Relaxed structures from a DFT study of Er on Al's site in AlAs (F-43m)

They can include metastable forms and reference structures, such as a clean host or a free molecule. Learned potentials proposed many of the starting structures, and made any amorphous part.

A periodic cell (Al26As27Er), relaxed in r2SCAN:
54
Lattice="-8.5181 0 8.5181 0 8.5181 8.5181 -8.5181 8.5181 0" pbc="T T T"
Al -2.849 2.849 0.003
As -4.273 4.281 4.253
As -7.117 7.114 4.252
As -9.954 9.952 4.251
Al -8.524 2.85 5.677
Al -2.853 2.854 5.672
Al -5.694 5.696 5.674
Al -8.536 8.53 5.675
Al -5.685 11.354 5.679
As -7.107 4.276 7.094
As -9.949 7.109 7.095
As -4.271 7.108 7.101
As -7.112 9.946 7.098
As -12.79 9.953 7.09
As -9.949 12.795 7.094
Al -5.677 2.864 8.511
Al -2.899 5.641 8.519
Al -8.528 5.688 8.517
Al -11.369 8.529 8.509
Al -5.69 8.526 8.52
Al -8.531 11.366 8.513
Er -8.493 16.891 8.548
As -9.949 4.275 9.938
As -12.791 7.113 9.928
As -7.107 7.106 9.937
As -9.946 9.946 9.933
As -4.272 9.951 9.939
As -12.8 12.761 9.941
As -7.114 12.796 9.93
As -15.524 10.057 10.035
As -10.119 15.46 10.102
Al -8.53 2.863 11.366
Al -11.368 5.697 11.352
Al -5.691 5.678 11.352
Al -14.18 8.536 11.381
Al -8.524 8.525 11.355
Al -2.889 8.528 11.391
Al -11.365 11.355 11.359
Al -5.692 11.373 11.353
Al -8.537 14.155 11.406
As -9.942 7.108 12.776
As -12.776 9.943 12.786
As -7.106 9.95 12.774
As -15.619 12.76 12.761
As -9.949 12.755 12.799
As -12.785 15.612 12.777
Al -8.521 5.64 14.145
Al -11.375 8.529 14.188
Al -5.652 8.529 14.155
Al -11.362 14.194 14.201
As -15.457 15.459 15.443
As -10.015 10.022 15.549
As -12.762 12.754 15.613
Al -14.154 14.155 17.026

A periodic cell (Al26As27Er, charge +2), relaxed in r2SCAN:
54
Lattice="-8.5181 0 8.5181 0 8.5181 8.5181 -8.5181 8.5181 0" pbc="T T T"
Al -8.522 11.245 2.749
Al -5.727 3.055 2.799
Al -5.691 8.503 2.833
Al -3.007 0.299 2.991
Al -8.593 5.688 3.037
As -4.267 4.376 4.258
As -7.129 7.143 4.318
As -9.949 10.05 4.361
Al -5.539 0.316 5.535
Al -2.805 3.057 5.719
Al -11.305 5.641 5.745
Al -5.73 5.691 5.718
Al -2.841 8.504 5.684
Al -8.541 8.561 5.728
As -7.124 4.221 7.113
As -9.926 7.109 7.118
As -4.332 7.146 7.113
As -7.135 10.019 7.121
As -12.678 10.059 7.104
As -9.87 13.054 7.17
Al -8.53 5.646 8.518
Al -14 5.686 8.453
Al -11.312 8.563 8.506
Al -5.742 8.561 8.528
Al -2.758 11.244 8.515
Al -14.292 11.258 8.524
Al -8.527 11.473 8.514
Er -8.518 16.096 8.519
Al -3.047 5.697 8.582
As -15.712 9.721 9.841
As -9.932 4.216 9.923
As -12.722 7.143 9.917
As -7.13 7.108 9.915
As -9.919 10.022 9.912
As -4.376 10.051 9.935
As -7.179 13.047 9.862
As -12.873 12.671 9.956
As -10.411 15.487 10.405
Al -5.752 5.644 11.294
Al -11.323 5.69 11.316
Al -8.513 8.562 11.304
Al -11.385 11.333 11.377
As -9.926 7.145 12.713
As -7.111 10.055 12.673
As -15.61 12.663 12.683
As -12.784 9.895 12.775
As -12.795 15.51 12.787
As -9.963 12.669 12.867
Al -8.457 5.692 13.991
Al -14.185 11.329 14.174
Al -8.534 11.25 14.286
As -15.146 15.48 15.14
As -12.695 12.66 15.599
As -9.85 9.717 15.712

A periodic cell (Al26As27Er, charge -2), relaxed in r2SCAN:
54
Lattice="-8.5181 0 8.5181 0 8.5181 8.5181 -8.5181 8.5181 0" pbc="T T T"
Er -8.504 8.5 0.022
Al -11.359 8.511 2.849
Al -5.687 8.512 2.837
As -7.106 7.104 4.246
As -4.259 4.255 4.258
As -9.929 9.938 4.258
Al -8.514 2.862 5.671
Al -11.335 5.686 5.702
Al -5.685 5.691 5.676
Al -8.503 8.519 5.687
Al -2.83 8.512 5.681
Al -11.347 11.337 5.686
Al -8.526 14.153 5.659
As -7.091 4.282 7.083
As -9.925 7.126 7.114
As -4.25 7.101 7.102
As -12.783 9.935 7.104
As -7.081 9.964 7.078
As -9.932 12.767 7.105
Al -11.356 2.86 8.524
Al -5.676 2.865 8.505
Al -8.516 5.675 8.518
Al -11.346 8.522 8.534
Al -5.687 8.523 8.502
Al -8.514 11.336 8.521
Al -11.372 14.153 8.511
Al -5.667 14.156 8.523
As -9.947 4.282 9.949
As -12.788 7.104 9.93
As -7.109 7.128 9.921
As -4.251 9.937 9.931
As -12.8 12.782 9.933
As -7.102 12.771 9.932
As -9.953 9.963 9.958
As -15.504 10.093 10.059
As -10.057 15.462 10.058
Al -5.699 5.689 11.333
Al -5.688 11.339 11.347
Al -8.528 2.872 11.374
Al -11.354 5.69 11.355
Al -8.53 8.521 11.352
Al -11.366 11.372 11.375
Al -8.511 14.152 11.378
As -9.932 7.102 12.786
As -12.776 9.916 12.778
As -7.106 9.944 12.778
As -15.614 12.794 12.751
As -9.938 12.787 12.807
As -12.777 15.62 12.779
Al -5.68 8.512 14.186
Al -14.187 11.373 14.179
As -10.037 10.066 15.512
As -15.506 15.469 15.498
As -12.752 12.782 15.62

A periodic cell (Al26As27Er, charge -1, atomic moments summing to 0.2 μB), relaxed in r2SCAN:
54
Lattice="-8.5181 0 8.5181 0 8.5181 8.5181 -8.5181 8.5181 0" pbc="T T T"
Al -5.687 8.526 2.842
Al -2.881 0.019 2.866
As -7.122 7.115 4.247
As -4.274 4.278 4.252
As -9.948 9.953 4.257
Al -5.661 0.02 5.641
Al -0.012 5.64 5.629
Al -8.525 2.841 5.691
Al -2.846 2.852 5.678
Al -11.353 5.677 5.693
Al -5.701 5.703 5.675
Al -8.527 8.53 5.681
Al -2.834 8.523 5.688
As -7.104 4.28 7.087
As -9.943 7.117 7.104
As -4.269 7.109 7.1
As -12.787 9.951 7.096
As -7.105 9.959 7.088
As -9.944 12.793 7.099
Al -11.349 2.84 8.521
Al -5.689 2.862 8.506
Al -2.89 5.643 8.513
Al -8.528 5.684 8.516
Al -11.36 8.53 8.52
Al -5.698 8.529 8.511
Al -8.53 11.359 8.515
Al -5.65 14.159 8.51
Er -8.478 16.877 8.561
As -9.955 4.278 9.943
As -12.795 7.113 9.924
As -7.112 7.116 9.93
As -9.953 9.958 9.942
As -4.274 9.952 9.932
As -12.807 12.761 9.935
As -7.119 12.798 9.925
As -15.535 10.06 10.027
As -10.119 15.453 10.102
Al -11.365 5.702 11.347
Al -5.7 5.68 11.341
Al -8.531 8.528 11.35
Al -5.702 11.371 11.344
Al -8.535 2.861 11.359
Al -11.37 11.36 11.37
Al -8.533 14.157 11.399
As -15.623 12.765 12.748
As -9.942 7.11 12.776
As -12.777 9.919 12.785
As -7.112 9.955 12.77
As -9.945 12.757 12.814
As -12.784 15.615 12.777
Al -14.198 11.36 14.187
As -15.46 15.451 15.435
As -9.99 10.001 15.571
As -12.751 12.753 15.62

A periodic cell (Al26As27Er, charge +1, atomic moments summing to 0.7 μB), relaxed in r2SCAN:
54
Lattice="-8.5181 0 8.5181 0 8.5181 8.5181 -8.5181 8.5181 0" pbc="T T T"
Al -5.703 2.938 2.822
Al -2.936 0.148 2.915
Al -8.55 5.645 2.961
As -4.273 4.325 4.254
As -7.126 7.134 4.275
As -9.95 10.005 4.289
Al -5.608 0.149 5.592
Al -8.528 2.801 5.728
Al -2.839 2.938 5.684
Al -11.345 5.692 5.699
Al -5.71 5.703 5.687
Al -2.851 8.526 5.675
Al -8.541 8.556 5.691
As -7.119 4.269 7.099
As -9.943 7.128 7.101
As -4.3 7.132 7.104
As -12.751 10.007 7.094
As -7.123 9.988 7.1
As -9.926 12.891 7.116
Al -11.319 2.804 8.517
Al -5.731 2.818 8.51
Al -14.082 5.646 8.496
Al -8.531 5.69 8.512
Al -2.972 5.653 8.527
Al -11.351 8.557 8.505
Al -5.714 8.555 8.518
Al -8.533 11.414 8.512
Er -8.502 16.519 8.539
As -9.944 4.269 9.925
As -12.765 7.133 9.92
As -7.12 7.126 9.923
As -15.628 9.907 9.929
As -9.942 9.988 9.924
As -4.313 10.003 9.929
As -7.137 12.891 9.907
As -12.85 12.727 9.952
As -10.274 15.428 10.257
Al -8.531 2.817 11.309
Al -11.355 5.701 11.336
Al -5.714 5.697 11.329
Al -8.523 8.554 11.332
Al -14.197 8.532 11.363
Al -11.38 11.357 11.366
As -9.938 7.131 12.745
As -7.113 10.003 12.732
As -15.61 12.726 12.71
As -12.783 9.932 12.779
As -9.965 12.718 12.843
As -12.788 15.61 12.774
Al -8.513 5.652 14.07
Al -14.197 11.357 14.182
As -15.303 15.427 15.287
As -9.927 9.876 15.639
As -12.72 12.719 15.596

A periodic cell (Al63As64Er), relaxed in r2SCAN:
128
Lattice="-11.3574 0 11.3574 0 11.3574 11.3574 -11.3574 11.3574 0" pbc="T T T"
Al -5.67 5.666 0.003
Al -5.681 2.837 2.843
Al -8.517 5.677 2.84
Al -2.838 5.681 2.841
Al -5.677 8.515 2.838
As -4.259 4.26 4.259
As -7.099 7.1 4.259
As -9.94 9.936 4.259
As -12.78 12.776 4.258
Al -8.515 2.837 5.677
Al -2.842 2.838 5.68
Al -11.355 5.666 5.687
Al -5.679 5.679 5.678
Al -14.197 8.509 5.688
Al -8.519 8.515 5.68
Al -2.837 8.514 5.677
Al -5.674 11.349 5.683
Al -11.361 11.355 5.68
Al -8.516 14.19 5.683
Al -11.356 17.026 5.676
As -7.098 4.26 7.098
As -9.938 7.096 7.097
As -4.259 7.1 7.098
As -12.777 9.937 7.101
As -7.098 9.934 7.099
As -15.62 12.776 7.094
As -9.94 12.774 7.1
As -12.78 15.617 7.096
Al -5.677 2.838 8.515
Al -14.192 5.67 8.523
Al -8.517 5.681 8.518
Al -2.84 5.677 8.517
Al -17.026 8.509 8.518
Al -11.357 8.514 8.519
Al -5.681 8.514 8.52
Al -14.199 11.358 8.515
Al -8.517 11.354 8.518
Al -2.868 11.356 8.489
Al -11.36 14.196 8.516
Al -5.676 14.188 8.521
Al -8.514 17.022 8.518
As -9.934 4.258 9.937
As -12.775 7.096 9.94
As -7.096 7.094 9.94
As -15.613 9.937 9.937
As -9.938 9.937 9.939
As -4.259 9.933 9.941
As -18.456 12.776 9.935
As -12.778 12.776 9.937
As -7.098 12.773 9.942
As -15.618 15.617 9.934
As -9.939 15.611 9.939
As -12.776 18.456 9.939
Al -11.356 5.674 11.359
Al -14.196 8.514 11.358
Al -8.517 8.514 11.358
Al -17.034 11.355 11.354
Al -11.357 11.356 11.358
Al -5.679 11.353 11.362
Al -19.84 14.229 11.362
Al -14.199 14.196 11.355
Al -8.515 14.195 11.36
Al -2.866 14.221 11.357
Al -17.039 17.026 11.358
Al -11.357 17.03 11.357
Al -14.244 19.825 11.367
Er -11.342 22.652 11.372
As -12.777 4.258 12.781
As -15.617 7.095 12.777
As -9.937 7.096 12.777
As -18.455 9.936 12.774
As -12.776 9.937 12.777
As -7.099 9.936 12.779
As -15.614 12.774 12.775
As -9.936 12.775 12.778
As -4.259 12.775 12.782
As -18.435 15.629 12.782
As -12.775 15.611 12.776
As -7.097 15.616 12.781
As -15.643 18.422 12.785
As -9.939 18.456 12.775
As -21.171 12.898 12.901
As -12.927 21.143 12.927
Al -11.357 8.514 14.198
Al -19.836 11.36 14.236
Al -14.196 11.354 14.198
Al -8.515 11.356 14.2
Al -22.709 14.228 14.232
Al -17.031 14.19 14.198
Al -11.355 14.195 14.199
Al -19.876 17.031 14.196
Al -14.197 17.022 14.201
Al -11.366 19.824 14.246
Al -17.042 19.867 14.199
Al -14.241 22.704 14.242
As -12.774 7.094 15.619
As -15.616 9.934 15.617
As -9.936 9.935 15.615
As -18.431 12.775 15.64
As -12.773 12.773 15.617
As -7.094 12.774 15.621
As -21.29 15.629 15.637
As -15.614 15.606 15.621
As -9.934 15.616 15.618
As -18.456 18.446 15.616
As -12.782 18.421 15.648
As -15.639 21.282 15.642
Al -11.353 11.353 17.036
Al -14.193 14.188 17.039
Al -17.034 17.027 17.038
Al -19.873 19.867 17.03
Al -17.035 22.707 17.037
As -15.631 12.772 18.441
As -12.776 15.624 18.443
As -21.287 18.422 18.429
As -18.43 21.282 18.433
As -12.773 9.933 18.456
As -9.933 12.774 18.456
As -18.451 15.606 18.458
As -15.612 18.444 18.46
Al -11.358 14.221 19.849
Al -22.705 19.825 19.828
Al -19.829 22.704 19.831
As -21.144 21.143 21.145
As -12.883 12.881 21.189
As -15.629 15.624 21.296
As -18.424 18.42 21.29
Al -19.826 19.824 22.706

A periodic cell (Al63As64Er, charge +1, atomic moments summing to 0.6 μB), relaxed in r2SCAN:
128
Lattice="-11.3574 0 11.3574 0 11.3574 11.3574 -11.3574 11.3574 0" pbc="T T T"
Al -5.673 5.674 0.004
Al -5.676 2.839 2.84
Al -8.518 5.678 2.839
Al -5.675 8.513 2.836
Al -8.484 11.354 2.873
Al -11.35 14.219 2.869
As -4.256 4.259 4.256
As -7.099 7.095 4.258
As -9.941 9.931 4.262
As -12.778 12.772 4.258
Al -5.678 0.009 5.679
Al -8.518 2.839 5.681
Al -2.839 2.839 5.677
Al -11.354 5.674 5.684
Al -5.678 5.678 5.679
Al -0.002 5.674 5.674
Al -14.198 8.514 5.689
Al -8.521 8.513 5.682
Al -2.835 8.513 5.676
Al -5.677 11.342 5.679
Al -11.361 11.355 5.681
Al -8.517 14.186 5.68
As -7.1 4.259 7.101
As -9.941 7.094 7.104
As -4.258 7.095 7.099
As -12.779 9.933 7.104
As -7.101 9.927 7.101
As -15.616 12.779 7.098
As -9.939 12.769 7.101
As -12.78 15.613 7.096
Al -5.68 2.839 8.518
Al -8.521 5.678 8.522
Al -2.839 5.678 8.518
Al -17.025 8.514 8.516
Al -11.359 8.516 8.524
Al -5.681 8.513 8.522
Al -14.196 11.364 8.519
Al -8.519 11.353 8.52
Al -2.871 11.354 8.486
Al -11.356 14.201 8.515
Al -5.678 14.186 8.518
As -9.936 4.246 9.936
As -12.775 7.085 9.939
As -7.103 7.094 9.941
As -15.611 9.933 9.936
As -9.941 9.935 9.942
As -4.262 9.931 9.941
As -18.456 12.772 9.936
As -12.777 12.781 9.937
As -7.1 12.769 9.94
As -15.618 15.612 9.934
As -9.935 15.614 9.935
As -12.776 18.453 9.938
Al -11.356 5.667 11.358
Al -5.683 5.673 11.354
Al -14.191 8.516 11.355
Al -8.523 8.516 11.36
Al -17.033 11.355 11.354
Al -11.357 11.365 11.357
Al -5.68 11.355 11.362
Al -19.846 14.219 11.364
Al -14.199 14.2 11.358
Al -8.515 14.2 11.357
Al -2.867 14.219 11.35
Al -11.357 17.034 11.357
Al -14.242 19.829 11.364
Er -11.352 22.646 11.363
As -12.778 4.246 12.778
As -15.61 7.094 12.774
As -9.938 7.085 12.776
As -18.452 9.931 12.774
As -12.773 9.935 12.773
As -7.103 9.933 12.779
As -15.614 12.769 12.775
As -9.937 12.781 12.777
As -4.258 12.773 12.777
As -18.436 15.622 12.779
As -12.779 15.614 12.78
As -7.096 15.613 12.78
As -15.644 18.422 12.787
As -9.939 18.453 12.776
As -21.176 12.884 12.895
As -12.928 21.146 12.927
Al -14.192 5.678 14.194
Al -11.355 8.516 14.192
Al -5.688 8.513 14.199
Al -14.194 11.354 14.196
Al -8.518 11.364 14.196
Al -17.035 14.186 14.198
Al -11.358 14.2 14.2
Al -19.876 17.028 14.196
Al -14.204 17.026 14.205
Al -11.365 19.83 14.242
Al -14.243 22.71 14.243
As -12.773 7.094 15.611
As -15.613 9.927 15.614
As -9.935 9.933 15.611
As -18.435 12.764 15.637
As -12.774 12.769 15.615
As -7.098 12.779 15.616
As -21.293 15.622 15.635
As -15.619 15.597 15.62
As -9.934 15.613 15.618
As -18.456 18.438 15.616
As -12.787 18.422 15.645
As -15.643 21.279 15.643
Al -8.515 8.513 17.026
Al -11.352 11.355 17.034
Al -14.196 14.187 17.036
Al -17.035 17.026 17.037
As -15.635 12.764 18.437
As -12.777 15.622 18.438
As -21.284 18.422 18.427
As -18.429 21.279 18.429
As -12.773 9.93 18.453
As -9.937 12.773 18.457
As -18.451 15.596 18.453
As -15.615 18.439 18.457
Al -11.365 14.219 19.848
Al -22.707 19.829 19.83
Al -19.829 22.71 19.829
Al -19.867 17.026 19.867
Al -14.194 17.028 19.877
As -21.145 21.146 21.144
As -12.893 12.88 21.179
As -15.634 15.622 21.294
As -18.427 18.422 21.285
Al -19.83 19.83 22.708

A periodic cell (Al26As27Er), relaxed in HSE06:
54
Lattice="-8.5181 0 8.5181 0 8.5181 8.5181 -8.5181 8.5181 0" pbc="T T T"
Al -2.849 2.849 0.003
As -4.273 4.281 4.253
As -7.117 7.114 4.252
As -9.954 9.952 4.251
Al -8.524 2.85 5.677
Al -2.853 2.854 5.672
Al -5.694 5.696 5.674
Al -8.536 8.53 5.675
Al -5.685 11.354 5.679
As -7.107 4.276 7.094
As -9.949 7.109 7.095
As -4.271 7.108 7.101
As -7.112 9.946 7.098
As -12.79 9.953 7.09
As -9.949 12.795 7.094
Al -5.677 2.864 8.511
Al -2.899 5.641 8.519
Al -8.528 5.688 8.517
Al -11.369 8.529 8.509
Al -5.69 8.526 8.52
Al -8.531 11.366 8.513
Er -8.493 16.891 8.548
As -9.949 4.275 9.938
As -12.791 7.113 9.928
As -7.107 7.106 9.937
As -9.946 9.946 9.933
As -4.272 9.951 9.939
As -12.8 12.761 9.941
As -7.114 12.796 9.93
As -15.524 10.057 10.035
As -10.119 15.46 10.102
Al -8.53 2.863 11.366
Al -11.368 5.697 11.352
Al -5.691 5.678 11.352
Al -14.18 8.536 11.381
Al -8.524 8.525 11.355
Al -2.889 8.528 11.391
Al -11.365 11.355 11.359
Al -5.692 11.373 11.353
Al -8.537 14.155 11.406
As -9.942 7.108 12.776
As -12.776 9.943 12.786
As -7.106 9.95 12.774
As -15.619 12.76 12.761
As -9.949 12.755 12.799
As -12.785 15.612 12.777
Al -8.521 5.64 14.145
Al -11.375 8.529 14.188
Al -5.652 8.529 14.155
Al -11.362 14.194 14.201
As -15.457 15.459 15.443
As -10.015 10.022 15.549
As -12.762 12.754 15.613
Al -14.154 14.155 17.026

A periodic cell (Al26As27Er, charge +1, net moment 1 μB), relaxed in HSE06:
54
Lattice="-8.5181 0 8.5181 0 8.5181 8.5181 -8.5181 8.5181 0" pbc="T T T"
Al -2.806 2.806 0.001
Al -5.704 2.93 2.824
Al -2.943 0.156 2.929
Al -8.539 5.643 2.958
As -4.27 4.314 4.257
As -7.114 7.129 4.276
As -9.942 9.998 4.301
Al -5.596 0.156 5.585
Al -8.527 2.804 5.723
Al -2.833 2.932 5.691
Al -11.341 5.679 5.704
Al -5.703 5.693 5.691
Al -8.534 8.54 5.697
Al -5.679 11.348 5.672
As -7.113 4.26 7.101
As -9.939 7.113 7.106
As -4.291 7.13 7.101
As -12.74 10 7.103
As -7.117 9.973 7.105
As -9.921 12.878 7.123
Al -5.719 2.818 8.515
Al -14.088 5.644 8.508
Al -2.964 5.65 8.524
Al -8.527 5.676 8.517
Al -11.347 8.54 8.511
Al -5.709 8.54 8.523
Al -8.529 11.399 8.516
Er -8.502 16.508 8.542
As -9.942 4.26 9.932
As -12.766 7.128 9.932
As -7.116 7.112 9.928
As -15.625 9.919 9.933
As -9.938 9.973 9.929
As -4.315 10 9.928
As -7.136 12.877 9.91
As -12.835 12.728 9.954
As -10.292 15.42 10.28
Al -8.527 2.816 11.323
Al -11.351 5.693 11.343
Al -5.711 5.684 11.333
Al -8.521 8.539 11.336
Al -14.198 8.536 11.364
Al -11.372 11.348 11.366
As -7.116 9.999 12.732
As -15.608 12.727 12.725
As -9.942 7.13 12.756
As -12.78 9.929 12.782
As -9.959 12.721 12.835
As -12.784 15.594 12.779
Al -8.517 5.649 14.079
Al -11.363 8.534 14.201
As -15.282 15.42 15.271
As -9.925 9.892 15.642
As -12.73 12.722 15.603

A periodic cell (Al26As27Er, charge +2), relaxed in HSE06:
54
Lattice="-8.5181 0 8.5181 0 8.5181 8.5181 -8.5181 8.5181 0" pbc="T T T"
Al -8.523 11.242 2.74
Al -5.733 3.059 2.793
Al -5.699 8.525 2.825
Al -3.011 0.336 2.995
Al -8.59 5.684 3.038
As -4.267 4.368 4.258
As -7.12 7.149 4.306
As -9.939 10.06 4.369
Al -5.532 0.347 5.526
Al -2.799 3.062 5.724
Al -5.725 5.694 5.714
Al -2.833 8.526 5.694
Al -8.538 8.553 5.726
Al -11.298 5.627 5.75
As -7.118 4.224 7.107
As -9.926 7.105 7.119
As -4.32 7.151 7.107
As -7.131 10.012 7.116
As -12.67 10.067 7.112
As -9.864 13.046 7.176
Al -8.527 5.643 8.518
Al -14.003 5.683 8.456
Al -11.316 8.554 8.509
Al -5.74 8.554 8.524
Al -2.748 11.242 8.514
Al -14.301 11.25 8.523
Al -8.527 11.459 8.515
Er -8.518 16.09 8.52
Al -3.045 5.691 8.579
As -15.726 9.721 9.83
As -9.936 4.222 9.926
As -12.734 7.149 9.925
As -7.129 7.106 9.915
As -9.924 10.014 9.915
As -4.384 10.061 9.923
As -12.873 12.664 9.946
As -7.186 13.04 9.857
As -10.443 15.49 10.438
Al -5.758 5.629 11.287
Al -11.327 5.693 11.32
Al -8.518 8.554 11.305
Al -11.383 11.331 11.376
As -9.935 7.152 12.725
As -7.12 10.063 12.663
As -15.618 12.658 12.683
As -12.784 9.898 12.776
As -12.793 15.495 12.785
As -9.954 12.662 12.868
Al -8.461 5.687 13.992
Al -14.187 11.329 14.176
Al -8.533 11.244 14.297
As -15.116 15.485 15.109
As -12.695 12.657 15.608
As -9.838 9.716 15.725

A periodic cell (Al26As27Er, charge -2), relaxed in HSE06:
54
Lattice="-8.5181 0 8.5181 0 8.5181 8.5181 -8.5181 8.5181 0" pbc="T T T"
Er -8.499 8.489 0.021
Al -5.683 8.508 2.844
Al -11.366 8.511 2.854
As -4.26 4.256 4.257
As -7.106 7.106 4.252
As -9.931 9.943 4.254
Al -8.517 2.865 5.669
Al -11.337 5.678 5.699
Al -5.689 5.689 5.679
Al -8.508 8.521 5.686
Al -2.835 8.508 5.675
Al -11.347 11.336 5.688
Al -8.526 14.157 5.657
As -7.09 4.279 7.085
As -9.929 7.121 7.11
As -4.254 7.101 7.101
As -12.787 9.94 7.105
As -7.085 9.96 7.083
As -9.935 12.772 7.102
Al -11.358 2.863 8.517
Al -5.673 2.869 8.515
Al -8.517 5.674 8.518
Al -11.346 8.521 8.53
Al -5.688 8.522 8.507
Al -8.516 11.34 8.519
Al -11.37 14.159 8.511
Al -5.67 14.161 8.523
As -9.948 4.279 9.948
As -12.786 7.105 9.93
As -7.105 7.123 9.925
As -4.251 9.943 9.931
As -12.791 12.785 9.934
As -7.101 12.775 9.933
As -9.949 9.959 9.952
As -15.483 10.104 10.08
As -10.077 15.45 10.082
Al -5.697 5.681 11.338
Al -5.692 11.337 11.347
Al -8.522 2.874 11.375
Al -11.352 5.69 11.352
Al -8.525 8.521 11.351
Al -11.36 11.367 11.37
Al -8.51 14.156 11.378
As -9.932 7.103 12.781
As -12.775 9.924 12.778
As -7.105 9.945 12.781
As -15.615 12.794 12.758
As -9.938 12.788 12.8
As -12.776 15.618 12.778
Al -5.673 8.512 14.181
Al -14.192 11.369 14.185
As -10.055 10.076 15.492
As -15.482 15.454 15.47
As -12.761 12.784 15.621

A periodic cell (Al26As27Er, charge -1, net moment 1 μB), relaxed in HSE06:
54
Lattice="-8.5181 0 8.5181 0 8.5181 8.5181 -8.5181 8.5181 0" pbc="T T T"
Al -5.685 8.515 2.846
As -4.274 4.274 4.252
As -7.12 7.113 4.256
As -9.949 9.952 4.255
Al -0.012 5.641 5.631
Al -8.529 2.849 5.68
Al -2.846 2.846 5.678
Al -11.355 5.673 5.69
Al -5.7 5.696 5.678
Al -8.528 8.529 5.683
Al -2.845 8.517 5.676
As -7.104 4.274 7.089
As -9.945 7.114 7.101
As -4.271 7.108 7.1
As -12.79 9.951 7.095
As -7.104 9.957 7.09
As -9.945 12.79 7.098
Al -11.361 2.85 8.515
Al -5.68 2.868 8.513
Al -2.888 5.644 8.513
Al -8.527 5.681 8.516
Al -11.36 8.528 8.518
Al -5.696 8.527 8.513
Al -8.528 11.356 8.516
Al -5.656 14.164 8.515
Er -8.478 16.893 8.562
As -9.954 4.274 9.941
As -12.789 7.112 9.925
As -7.111 7.113 9.931
As -9.953 9.956 9.941
As -4.269 9.952 9.933
As -12.8 12.769 9.938
As -7.117 12.794 9.927
As -15.509 10.081 10.054
As -10.129 15.442 10.115
Al -11.364 5.695 11.346
Al -5.698 5.678 11.345
Al -8.529 8.528 11.35
Al -5.701 11.364 11.345
Al -8.529 2.868 11.367
Al -2.883 8.529 11.387
Al -11.369 11.359 11.369
Al -8.527 14.161 11.396
As -9.943 7.108 12.771
As -12.781 9.924 12.78
As -7.11 9.953 12.774
As -15.621 12.771 12.758
As -9.946 12.766 12.803
As -12.784 15.614 12.777
Al -5.659 8.53 14.158
Al -14.197 11.359 14.188
As -15.451 15.442 15.425
As -10.021 10.024 15.54
As -12.763 12.764 15.618

A periodic cell (Al26As27Er), relaxed in DD-RSH-CAM:
54
Lattice="-8.5181 0 8.5181 0 8.5181 8.5181 -8.5181 8.5181 0" pbc="T T T"
Al -2.853 2.851 0.006
Al -2.89 0.018 2.876
Al -0.016 2.864 2.852
As -4.273 4.277 4.254
As -7.111 7.111 4.251
As -9.951 9.951 4.259
Al -5.649 0.017 5.635
Al -8.523 2.85 5.674
Al -2.851 2.854 5.673
Al -5.692 5.691 5.677
Al -8.532 8.525 5.675
Al -5.686 11.352 5.679
As -7.108 4.274 7.094
As -9.948 7.109 7.096
As -4.269 7.11 7.096
As -7.112 9.944 7.097
As -12.784 9.952 7.091
As -9.946 12.792 7.097
Al -5.672 2.865 8.507
Al -2.9 5.638 8.514
Al -8.527 5.687 8.516
Al -11.369 8.525 8.513
Al -5.69 8.523 8.518
Al -8.529 11.363 8.515
Er -8.499 16.905 8.544
As -9.948 4.274 9.936
As -12.791 7.111 9.934
As -7.107 7.107 9.937
As -9.946 9.944 9.933
As -4.275 9.95 9.937
As -12.799 12.761 9.94
As -7.113 12.795 9.931
As -15.515 10.074 10.044
As -10.132 15.452 10.112
Al -11.366 5.691 11.353
Al -5.691 5.677 11.352
Al -14.181 8.538 11.38
Al -8.525 8.524 11.355
Al -11.364 11.352 11.358
Al -5.692 11.371 11.353
Al -8.535 14.155 11.407
As -9.946 7.11 12.776
As -12.777 9.942 12.784
As -7.107 9.951 12.771
As -15.621 12.761 12.762
As -9.948 12.756 12.798
As -12.785 15.615 12.776
Al -8.528 5.638 14.143
Al -11.375 8.533 14.187
Al -11.361 14.194 14.2
As -15.447 15.45 15.43
As -10.027 10.039 15.538
As -12.763 12.755 15.614
Al -14.153 14.154 17.029

A periodic cell (Al26As27Er, charge +1, net moment 1 μB), relaxed in DD-RSH-CAM:
54
Lattice="-8.5181 0 8.5181 0 8.5181 8.5181 -8.5181 8.5181 0" pbc="T T T"
Al -5.706 2.932 2.822
Al -2.939 0.162 2.926
Al -8.54 5.644 2.96
As -4.269 4.313 4.257
As -7.113 7.132 4.273
As -9.937 10.001 4.301
Al -5.598 0.162 5.589
Al -8.528 2.8 5.73
Al -2.83 2.932 5.694
Al -11.344 5.68 5.701
Al -5.703 5.695 5.69
Al -8.534 8.539 5.696
Al -5.678 11.35 5.671
As -7.112 4.262 7.1
As -9.939 7.111 7.106
As -4.289 7.132 7.099
As -12.74 10.003 7.107
As -7.116 9.973 7.103
As -9.917 12.882 7.126
Al -11.317 2.802 8.519
Al -5.727 2.813 8.516
Al -14.086 5.645 8.507
Al -8.527 5.675 8.518
Al -2.964 5.652 8.525
Al -11.347 8.539 8.511
Al -5.709 8.539 8.522
Al -8.528 11.396 8.516
Er -8.503 16.488 8.542
As -9.943 4.262 9.934
As -12.769 7.132 9.933
As -7.115 7.111 9.929
As -15.636 9.907 9.922
As -9.94 9.973 9.93
As -4.316 10.002 9.926
As -12.839 12.725 9.949
As -7.139 12.882 9.906
As -10.294 15.42 10.284
Al -8.526 2.811 11.315
Al -11.353 5.695 11.343
Al -5.708 5.683 11.336
Al -8.521 8.538 11.337
Al -14.201 8.543 11.36
Al -11.373 11.35 11.367
As -7.118 10.001 12.731
As -15.613 12.724 12.722
As -9.944 7.132 12.758
As -12.78 9.93 12.782
As -9.956 12.718 12.839
As -12.785 15.604 12.778
Al -8.516 5.651 14.079
Al -11.36 8.54 14.204
As -15.278 15.42 15.269
As -12.725 12.718 15.606
As -9.915 9.883 15.652
